Relaxed structures: SrSn2As2

Films of SrSn2As2 with (11-20) faces were cut to different thicknesses. Each has the bulk's composition, and bare surfaces. The in-plane lattice was held at the bulk's, and all atoms relaxed.

SrSn2As2 (R-3m), relaxed in r2SCAN:
{"group": "R-3m", "cell": {"a": 4.242, "c": 26.971}, "sites": [["As", "6c", 0, 0, 0.4068], ["Sn", "6c", 0, 0, 0.2095], ["Sr", "3a", 0, 0, 0]]}

The (11-20) surface of SrSn2As2 (R-3m), 4.2 Å film, relaxed in r2SCAN:
10
Lattice="9.3177 0.0336 0 -1.9563 7.0813 0 0 0 15.1072" pbc="T T F"
As 7.183 0.732 6.519
Sr -0.978 3.541 6.516
As 0.179 6.383 6.519
Sn 2.883 1.827 6.904
Sn 4.479 5.288 6.904
Sn 5.457 1.747 8.204
Sn 1.904 5.368 8.204
Sr 0 0 8.591
As 1.157 2.842 8.588
As 6.205 4.273 8.588

The (11-20) surface of SrSn2As2 (R-3m), 4.2 Å film, relaxed in PBEsol:
10
Lattice="9.1366 -0.0002 0 -1.9438 7.036 0 0 0 15.1072" pbc="T T F"
As 7.067 0.648 6.482
Sr -0.972 3.518 6.516
As 0.126 6.388 6.482
Sn 2.805 1.894 6.901
Sn 4.388 5.142 6.901
Sn 5.36 1.624 8.206
Sn 1.833 5.412 8.206
Sr 0 0 8.591
As 1.098 2.87 8.625
As 6.095 4.166 8.625

The (11-20) surface of SrSn2As2 (R-3m), 6.3 Å film, relaxed in r2SCAN:
15
Lattice="9.3177 0.0336 0 -1.9563 7.0813 0 0 0 17.2145" pbc="T T F"
As 7.005 0.826 6.494
Sr -0.978 3.541 6.51
As 0.356 6.289 6.494
Sn 3.134 1.705 6.803
Sn 4.228 5.41 6.803
Sr 0 0 8.607
Sn 5.664 1.671 8.607
As 1.266 2.785 8.607
As 6.095 4.33 8.607
Sn 1.698 5.444 8.607
Sn 3.134 1.705 10.411
Sn 4.228 5.41 10.411
As 7.005 0.826 10.721
Sr -0.978 3.541 10.705
As 0.356 6.289 10.721

The (11-20) surface of SrSn2As2 (R-3m), 6.3 Å film, relaxed in PBEsol:
15
Lattice="9.1366 -0.0002 0 -1.9438 7.036 0 0 0 17.2145" pbc="T T F"
As 6.884 0.767 6.461
Sr -0.972 3.518 6.539
As 0.309 6.269 6.461
Sn 3.124 1.715 6.826
Sn 4.069 5.32 6.826
Sr 0 0 8.607
Sn 5.608 1.591 8.607
As 1.229 2.772 8.607
As 5.964 4.264 8.607
Sn 1.584 5.445 8.607
Sn 3.124 1.715 10.388
Sn 4.069 5.32 10.388
Sr -0.972 3.518 10.676
As 6.884 0.767 10.754
As 0.309 6.269 10.754

The (11-20) surface of SrSn2As2 (R-3m), 8.4 Å film, relaxed in r2SCAN:
20
Lattice="9.3177 0.0336 0 -1.9563 7.0813 0 0 0 19.3217" pbc="T T F"
As 7.101 0.791 6.467
As 0.261 6.324 6.467
Sr -0.978 3.541 6.584
Sn 3.117 1.736 6.707
Sn 4.244 5.379 6.707
Sr 0 0 8.511
Sn 5.566 1.552 8.489
Sn 1.796 5.563 8.489
As 1.336 2.843 8.601
As 6.025 4.271 8.601
As 7.003 0.731 10.72
As 0.358 6.384 10.72
Sn 2.774 2.023 10.833
Sr -0.978 3.541 10.81
Sn 4.587 5.092 10.833
Sn 5.223 1.838 12.614
Sn 2.139 5.276 12.614
Sr 0 0 12.738
As 1.239 2.784 12.855
As 6.123 4.331 12.855

The (11-20) surface of SrSn2As2 (R-3m), 8.4 Å film, relaxed in PBEsol:
20
Lattice="9.1366 -0.0002 0 -1.9438 7.036 0 0 0 19.3217" pbc="T T F"
As 6.947 0.742 6.465
As 0.246 6.293 6.465
Sr -0.972 3.518 6.599
Sn 3.097 1.747 6.713
Sn 4.096 5.289 6.713
Sr 0 0 8.515
Sn 5.455 1.477 8.536
Sn 1.738 5.559 8.536
As 1.289 2.838 8.579
As 5.903 4.198 8.579
As 6.875 0.68 10.743
As 0.317 6.356 10.743
Sn 2.71 2.041 10.785
Sr -0.972 3.518 10.807
Sn 4.483 4.995 10.785
Sn 5.067 1.771 12.609
Sn 2.125 5.265 12.609
Sr 0 0 12.722
As 1.218 2.775 12.857
As 5.975 4.26 12.857
